Computed properties of HfTaCu (P4/nmm)

HfTaCu was derived from HfTiCu (P4/nmm) by replacing Ti by Ta.

How was it computed?
Our DFT code relaxed the cell in r2SCAN, with our DFT code's soft PAW datasets, plane waves to 500 eV, Gaussian smearing of 0.1 eV. A copy was also relaxed with PBEsol (our DFT code).

Computing times, on virtual CPUs of a shared AMD EPYC server
Method | k-points | One run
r2SCAN (our DFT code) | 13×13×4 | 1.7 min on 1 CPU
PBEsol (our DFT code) | 13×13×4 | 45 s on 1 CPU
revTPSS (VASP) | 13×13×4 | not given
HSE06 (our DFT code) | 11×11×3 | 51 s on 6 CPUs
One run is the wall time to compute the 6-atom cell from scratch, at fixed geometry with those k-points, plus any analysis of its bands, orbitals and charges, which differs between methods.

The plasma energy is the unscreened one, from the bands' slopes on the Fermi surface, which was sampled on a fine grid of its own, and not on the k-mesh. It is not the plasmon's energy, which is shifted by transitions between bands. Among metals that have been measured, Drude fits to optical data mostly come within 10% of such values for simple and noble metals. They are up to about 40% lower for transition metals and their compounds, and lower still for strongly correlated ones. The mean over directions is a root mean square, and can be far from the value in any one direction: here the values in the basal plane and along c differ by a factor of up to 1.6. Spin-orbit coupling can matter with Hf and Ta: in tests on metals with 5d elements, it lowered the plasma energy by 5% typically and 17% at most. The product ρλ of resistivity and mean free path follows from the Fermi surface alone, which was sampled on a fine grid of its own, and not on the k-mesh. It assumes one mean free path λ for all electrons, and gives neither ρ nor λ by itself. The smaller it is, the less resistivity a thin film's or wire's surfaces add. As a guide to real films it is rough: among metals that have been measured, fits to resistivity against thickness match it for some, and are larger for most, at times tenfold. The mean over directions is a harmonic one, and can be far from the value in any one direction: here the values in the basal plane and along c differ by a factor of up to 2.7. Spin-orbit coupling can matter with Hf and Ta: in tests on W and Pt, it raised ρλ by 10 to 25%.

What does the calculation predict?
Method | Formation energy (eV/atom) | Volume per atom (Å³) | Drude plasma energy (mean over directions), in eV | Resistivity times mean free path, ρλ (mean over directions), in 10⁻¹⁶ Ω m²
r2SCAN | 0.065 | 17.41 | 3.82 | 10.4
PBEsol | 0.061 | 17.01 | 4.12 | 9.5

It has no band gap in r2SCAN, and the states at the Fermi level are mainly Ta d and Hf d. It has none in HSE06 either. VdW-DF2 in the program VASP disagrees on the volume per atom, giving 18.73 Å³. The machine-learned potential MACE-MPA-0 has no result, as it relaxes the crystal to another structure.

What is known of its stability?
At 0 K, PBEsol finds an imaginary vibration in a supercell of 192 atoms, which may only come from too few k-points. In r2SCAN it is unstable against its elements.

Where are the atoms?
The crystal is tetragonal (P4/nmm). Its primitive cell in POSCAR format:
HfTaCu
1.0
3.1648 0 0
0 3.1648 0
0 0 10.431
Ta Cu Hf
2 2 2
Direct
0.5 0 0.4125
0 0.5 0.5875
0.5 0 0.7264
0 0.5 0.2736
0.5 0 0.1021
0 0.5 0.8979